Relaxed structures: CoNiSi2

Shear strain was applied to CoNiSi2 between [001] and [010]. The strain is the decrease of the right angle between them, in hundredths of a radian. Indices refer to the conventional cell of the ordered crystal (Pmm2). On the tetragonal axes of the simpler crystal in which Co and Ni aren't told apart, [001] is of the type <001> and [010] is of the type <100>. Only the atoms relaxed in the strained cells.

CoNiSi2 (Pmm2), spin-polarized, relaxed in PBE (VASP):
{"group": "Pmm2", "cell": {"a": 2.907, "b": 3.32, "c": 4.747}, "sites": [["Co", "1a", 0, 0, 0.6634], ["Ni", "1d", 0.5, 0.5, 0.3383], ["Si", "1a", 0, 0, 0.1582], ["Si", "1d", 0.5, 0.5, 0.8401]]}

CoNiSi2 (Pmm2), spin-polarized, relaxed in LDA (SIESTA):
{"group": "Pmm2", "cell": {"a": 2.843, "b": 3.249, "c": 4.673}, "sites": [["Co", "1a", 0, 0, 0.6619], ["Ni", "1d", 0.5, 0.5, 0.3396], ["Si", "1a", 0, 0, 0.1592], ["Si", "1d", 0.5, 0.5, 0.8393]]}

CoNiSi2 (Pmm2), +1.5% shear strain between [001] and [010], spin-polarized, relaxed in PBE (VASP):
{"group": "Pm", "cell": {"a": 3.32, "b": 2.907, "c": 4.747, "beta": 90.86}, "sites": [["Co", "1a", 0.001, 0, 0.3366], ["Ni", "1b", 0.4992, 0.5, 0.6617], ["Si", "1a", 0, 0, 0.8418], ["Si", "1b", 0.4998, 0.5, 0.1599]]}

CoNiSi2 (Pmm2), +1.5% shear strain between [001] and [010], spin-polarized, relaxed in LDA (SIESTA):
{"group": "Pm", "cell": {"a": 3.249, "b": 2.844, "c": 4.673, "beta": 90.86}, "sites": [["Co", "1a", 0.0011, 0, 0.3382], ["Ni", "1b", 0.4991, 0.5, 0.6604], ["Si", "1a", 0.0001, 0, 0.8407], ["Si", "1b", 0.4998, 0.5, 0.1607]]}

CoNiSi2 (Pmm2), +3% shear strain between [001] and [010], spin-polarized, relaxed in PBE (VASP):
{"group": "Pm", "cell": {"a": 3.32, "b": 2.907, "c": 4.747, "beta": 91.72}, "sites": [["Co", "1a", 0.0019, 0, 0.3365], ["Ni", "1b", 0.4984, 0.5, 0.6618], ["Si", "1a", 0.0001, 0, 0.8417], ["Si", "1b", 0.4996, 0.5, 0.16]]}

CoNiSi2 (Pmm2), +3% shear strain between [001] and [010], spin-polarized, relaxed in LDA (SIESTA):
{"group": "Pm", "cell": {"a": 3.249, "b": 2.844, "c": 4.673, "beta": 91.72}, "sites": [["Co", "1a", 0.0022, 0, 0.3381], ["Ni", "1b", 0.4981, 0.5, 0.6604], ["Si", "1a", 0.0001, 0, 0.8407], ["Si", "1b", 0.4995, 0.5, 0.1608]]}

CoNiSi2 (Pmm2), +4.5% shear strain between [001] and [010], spin-polarized, relaxed in PBE (VASP):
{"group": "Pm", "cell": {"a": 3.321, "b": 2.907, "c": 4.748, "beta": 92.58}, "sites": [["Co", "1a", 0.0029, 0, 0.3364], ["Ni", "1b", 0.4975, 0.5, 0.6619], ["Si", "1a", 0.0002, 0, 0.8416], ["Si", "1b", 0.4994, 0.5, 0.1601]]}

CoNiSi2 (Pmm2), +4.5% shear strain between [001] and [010], spin-polarized, relaxed in LDA (SIESTA):
{"group": "Pm", "cell": {"a": 3.249, "b": 2.844, "c": 4.674, "beta": 92.58}, "sites": [["Co", "1a", 0.0033, 0, 0.338], ["Ni", "1b", 0.4971, 0.5, 0.6606], ["Si", "1a", 0.0002, 0, 0.8405], ["Si", "1b", 0.4993, 0.5, 0.1609]]}
